Relaxed structures: Ni2SiO4

In Ni2SiO4, every Ni atom was replaced by Mg, Mn or Fe. Each began in the structure of Ni2SiO4, and the atoms and the lattice relaxed within its symmetry.

Mn2SiO4 (Fd-3m), spin-polarized, not the ground state, relaxed in PBEsol (VASP):
{"group": "Fd-3m", "origin": 2, "cell": {"a": 8.342}, "sites": [["Mn", "16c", 0, 0, 0], ["O", "32e", 0.0095, 0.0095, 0.7405], ["Si", "8b", 0.125, 0.125, 0.625]]}

Fe2SiO4 (Fd-3m), spin-polarized, relaxed in PBEsol (VASP):
{"group": "Fd-3m", "origin": 2, "cell": {"a": 8.158}, "sites": [["Fe", "16c", 0, 0, 0], ["O", "32e", 0.0079, 0.0079, 0.7421], ["Si", "8b", 0.125, 0.125, 0.625]]}
